Hexagonal Ti3S from first principles

Ti3S was modelled from Zr3O (P6322) by replacing O by S, then replacing Zr by Ti.

Structure relaxed by PBEsol in our DFT code. Relaxed separately: the machine-learned potential SevenNet-0, r2SCAN (our DFT code) and mBEEF (VASP).

Computing times, on virtual CPUs of a shared AMD EPYC server
Method | k-points | One run
PBEsol (our DFT code) | 8×8×7 | 28 s on 1 CPU
r2SCAN (our DFT code) | 8×8×7 | 35 s on 1 CPU
mBEEF (VASP) | 8×8×7 | not given
HISS+SOC (our DFT code) | 5×5×4 | 6.1 min on 6 CPUs
SevenNet-0 | n/a | under 1 s on 1 CPU
PBEsol+DMFT (w2dynamics) | 8×8×8 | not given
One run is the wall time to compute the 8-atom cell from scratch, at fixed geometry with those k-points, plus any analysis of its bands, orbitals and charges, which differs between methods. DMFT's k-points and times are for primitive cells, which can have fewer atoms, and one run covers its bands and all the iterations of its loop.

A machine-learned potential finds that this structure, once disturbed, distorts and gains at least 59 meV per atom. The formation energy's elemental references include the S8 molecule. mBEEF is a meta-GGA that was fitted to molecules, solids and adsorption together. The density of states is a broadened average over interpolated bands, and can be 20% or more from the value at the Fermi level itself. A review of the runs doubts the density of states, as the average over energy may be far from the value at the Fermi level itself, and can even change the other way.

Property | PBEsol | SevenNet-0 | r2SCAN | mBEEF
Formation energy (eV/atom) | −0.696 | −0.709 | −0.697 | −0.611
Volume per atom (Å³) | 16.57 | 16.85 | 17.03 | 16.76
Bulk modulus (GPa) | 129 | n/a | 126 | n/a
Density of states at E_F (states/eV per atom) | 0.69 | n/a | 0.67 | 0.68
Shear modulus (GPa) | 34 | n/a | 29 | n/a
Debye temperature from elasticity (K) | 365 | n/a | 340 | n/a
Highest phonon at Γ (cm⁻¹) | 513 | 383 | 495 | n/a

It has no band gap in PBEsol, and the states at the Fermi level are mainly Ti d. The tight-binding model GFN1-xTB has no result, as it relaxes the crystal to another structure. Dynamical mean-field theory (PBEsol+DMFT in w2dynamics; U = 3.7 eV and J = 0.57 eV on Ti d; a static U of 3 eV on S p) describes the paramagnet at 600 K. Such results depend on U and J, and some true Mott insulators stay metals. The paramagnet is a semimetal, or has a gap too narrow to survive at this temperature. It has no large unscreened d moment.

At 0 K, PBEsol finds no imaginary vibration at the zone centre, though SevenNet-0 finds it unstable, with imaginary vibration at the zone centre (down to 32i cm⁻¹).

Hexagonal, P6322 (No. 182), with a = 5.393 Å, c = 5.261 Å
S 2c (1/3, 2/3, 1/4)
Ti 6g (0, 0.3095, 0)